Sr2HfZrO6 (C2/m)

Sr2HfZrO6 was built from SrZrO3 (Pm-3m) by relaxing it anew from a structure of space group Imma, then replacing 50% of the Zr by Hf in an ordered pattern.

How was it computed?
VASP relaxed the cell in PBE, with PBE PAW potentials (O, Sr_sv, Zr_sv, Hf_pv), a 520 eV cutoff, Gaussian smearing of 0.02 eV. That geometry also served for the hybrid HSE06@PBE (GPAW). A copy was also relaxed with the machine-learned potential MACE-MPA-0.

Computing times, on virtual CPUs of a shared server
Method | k-points | One run
PBE (VASP) | 6×6×6 | not given
r2SCAN (VASP) | 6×6×6 | not given
HSE06@PBE (GPAW) | 3×3×3 | 3.6 min on 4 CPUs
MACE-MPA-0 | n/a | under 1 s on 1 CPU
One run is the wall time to compute the 10-atom cell from scratch, at fixed geometry with those k-points, plus any analysis of its bands, orbitals and charges, which differs between methods.

Where are the atoms?
data_Sr2HfZrO6
_symmetry_space_group_name_H-M 'C2/m'
_symmetry_Int_Tables_number 12
_cell_length_a 10.081
_cell_length_b 5.846
_cell_length_c 5.855
_cell_angle_alpha 90
_cell_angle_beta 125.46
_cell_angle_gamma 90
loop_
_atom_site_label
_atom_site_fract_x
_atom_site_fract_y
_atom_site_fract_z
O1 0.2513 0 0.1732
O2 0.0425 0.251 0.2939
Sr1 0.2498 0 0.74
Hf1 0 0.5 0.5
Zr1 0 0 0

Sr has 5 O at 2.53 to 2.65 Å; Hf has 6 O at 2.09 Å; Zr has 6 O at 2.11 Å.

What does the calculation predict?
Property | Method and value
Band gap (eV) | PBE gives 3.75, HSE06@PBE gives 5.58
Formation energy (eV/atom) | PBE gives −3.361, MACE-MPA-0 gives −3.477
Volume per atom (Å³) | PBE gives 14.05, MACE-MPA-0 gives 14.18
Bulk modulus (GPa) | MACE-MPA-0 gives 154
Harmonic-mean electron mass (m_e) | PBE gives 0.624

In PBE the gap is indirect; the valence edge is mainly O p; the conduction edge is mainly Zr d and Hf d.

What is known of its stability?
At 0 K, MACE-MPA-0 finds it unstable, with imaginary vibration in a supercell of 80 atoms (down to 62i cm⁻¹).